Relaxed structures: RbCrTeO6

Hydrostatic pressure was applied to RbCrTeO6. The atoms and the lattice relaxed at each pressure.

RbCrTeO6 (P312), spin-polarized, relaxed in vdW-DF2 (VASP):
{"group": "P312", "cell": {"a": 5.265, "c": 6.258}, "sites": [["Cr", "1d", "1/3", "2/3", 0.5], ["O", "6l", 0.0126, 0.4107, 0.6791], ["Rb", "1a", 0, 0, 0], ["Te", "1f", "2/3", "1/3", 0.5]]}

RbCrTeO6 (P312), at 5 GPa, spin-polarized, relaxed in PBEsol (VASP):
{"group": "P312", "cell": {"a": 5.082, "c": 5.717}, "sites": [["Cr", "1d", "1/3", "2/3", 0.5], ["O", "6l", 0.0132, 0.4156, 0.6931], ["Rb", "1a", 0, 0, 0], ["Te", "1f", "2/3", "1/3", 0.5]]}

RbCrTeO6 (P312), at 10 GPa, spin-polarized, relaxed in PBEsol (VASP):
{"group": "P312", "cell": {"a": 5.073, "c": 5.299}, "sites": [["Cr", "1d", "1/3", "2/3", 0.5], ["O", "6l", 0.0134, 0.4256, 0.7102], ["Rb", "1a", 0, 0, 0], ["Te", "1f", "2/3", "1/3", 0.5]]}

RbCrTeO6 (P312), at 15 GPa, spin-polarized, relaxed in PBEsol (VASP):
{"group": "P312", "cell": {"a": 5.06, "c": 5.019}, "sites": [["Cr", "1d", "1/3", "2/3", 0.5], ["O", "6l", 0.0136, 0.4332, 0.7231], ["Rb", "1a", 0, 0, 0], ["Te", "1f", "2/3", "1/3", 0.5]]}

RbCrTeO6 (P312), at 15 GPa, spin-polarized, relaxed in vdW-DF2 (VASP):
{"group": "P312", "cell": {"a": 5.19, "c": 5.069}, "sites": [["Cr", "1d", "1/3", "2/3", 0.5], ["O", "6l", 0.0127, 0.4301, 0.7236], ["Rb", "1a", 0, 0, 0], ["Te", "1f", "2/3", "1/3", 0.5]]}
